Relaxed structures: Zr2N2O

Biaxial strain was applied to Zr2N2O in the (001) plane. Positive strain is tensile. Indices refer to the conventional cell of the ordered crystal (I4/mmm). The atoms and the rest of the lattice relaxed, so that the only stress is the imposed one.

Zr2N2O (I4/mmm), relaxed in LAK (VASP):
{"group": "I4/mmm", "cell": {"a": 4.04, "c": 11.104}, "sites": [["N", "4d", 0, 0.5, 0.25], ["O", "2a", 0, 0, 0], ["Zr", "4e", 0, 0, 0.1775]]}

Zr2N2O (I4/mmm), -0.8% biaxial strain in the (001) plane, relaxed in r2SCAN (VASP):
{"group": "I4/mmm", "cell": {"a": 3.982, "c": 11.144}, "sites": [["N", "4d", 0, 0.5, 0.25], ["O", "2a", 0, 0, 0], ["Zr", "4e", 0, 0, 0.1765]]}

Zr2N2O (I4/mmm), -0.8% biaxial strain in the (001) plane, relaxed in PBEsol (Quantum ESPRESSO):
{"group": "I4/mmm", "cell": {"a": 3.957, "c": 11.092}, "sites": [["N", "4d", 0, 0.5, 0.25], ["O", "2a", 0, 0, 0], ["Zr", "4e", 0, 0, 0.1766]]}

Zr2N2O (I4/mmm), -0.8% biaxial strain in the (001) plane, relaxed in LAK (VASP):
{"group": "I4/mmm", "cell": {"a": 4.008, "c": 11.185}, "sites": [["N", "4d", 0, 0.5, 0.25], ["O", "2a", 0, 0, 0], ["Zr", "4e", 0, 0, 0.1765]]}

Zr2N2O (I4/mmm), +0.8% biaxial strain in the (001) plane, relaxed in r2SCAN (VASP):
{"group": "I4/mmm", "cell": {"a": 4.046, "c": 10.981}, "sites": [["N", "4d", 0, 0.5, 0.25], ["O", "2a", 0, 0, 0], ["Zr", "4e", 0, 0, 0.1787]]}

Zr2N2O (I4/mmm), +0.8% biaxial strain in the (001) plane, relaxed in PBEsol (Quantum ESPRESSO):
{"group": "I4/mmm", "cell": {"a": 4.021, "c": 10.927}, "sites": [["N", "4d", 0, 0.5, 0.25], ["O", "2a", 0, 0, 0], ["Zr", "4e", 0, 0, 0.1788]]}

Zr2N2O (I4/mmm), +0.8% biaxial strain in the (001) plane, relaxed in LAK (VASP):
{"group": "I4/mmm", "cell": {"a": 4.073, "c": 11.022}, "sites": [["N", "4d", 0, 0.5, 0.25], ["O", "2a", 0, 0, 0], ["Zr", "4e", 0, 0, 0.1786]]}

Zr2N2O (I4/mmm), +1.6% biaxial strain in the (001) plane, relaxed in r2SCAN (VASP):
{"group": "I4/mmm", "cell": {"a": 4.078, "c": 10.898}, "sites": [["N", "4d", 0, 0.5, 0.25], ["O", "2a", 0, 0, 0], ["Zr", "4e", 0, 0, 0.1798]]}

Zr2N2O (I4/mmm), +1.6% biaxial strain in the (001) plane, relaxed in PBEsol (Quantum ESPRESSO):
{"group": "I4/mmm", "cell": {"a": 4.053, "c": 10.843}, "sites": [["N", "4d", 0, 0.5, 0.25], ["O", "2a", 0, 0, 0], ["Zr", "4e", 0, 0, 0.18]]}

Zr2N2O (I4/mmm), +1.6% biaxial strain in the (001) plane, relaxed in LAK (VASP):
{"group": "I4/mmm", "cell": {"a": 4.105, "c": 10.939}, "sites": [["N", "4d", 0, 0.5, 0.25], ["O", "2a", 0, 0, 0], ["Zr", "4e", 0, 0, 0.1798]]}

Zr2N2O (I4/mmm), +1.6% biaxial strain in the (001) plane, other dimensions held, relaxed in r2SCAN (VASP):
{"group": "I4/mmm", "cell": {"a": 4.078, "c": 11.063}, "sites": [["N", "4d", 0, 0.5, 0.25], ["O", "2a", 0, 0, 0], ["Zr", "4e", 0, 0, 0.1787]]}

Zr2N2O (I4/mmm), +1.6% biaxial strain in the (001) plane, other dimensions held, relaxed in PBEsol (Quantum ESPRESSO):
{"group": "I4/mmm", "cell": {"a": 4.053, "c": 11.01}, "sites": [["N", "4d", 0, 0.5, 0.25], ["O", "2a", 0, 0, 0], ["Zr", "4e", 0, 0, 0.1788]]}

Zr2N2O (I4/mmm), +1.6% biaxial strain in the (001) plane, other dimensions held, relaxed in LAK (VASP):
{"group": "I4/mmm", "cell": {"a": 4.105, "c": 11.104}, "sites": [["N", "4d", 0, 0.5, 0.25], ["O", "2a", 0, 0, 0], ["Zr", "4e", 0, 0, 0.1786]]}
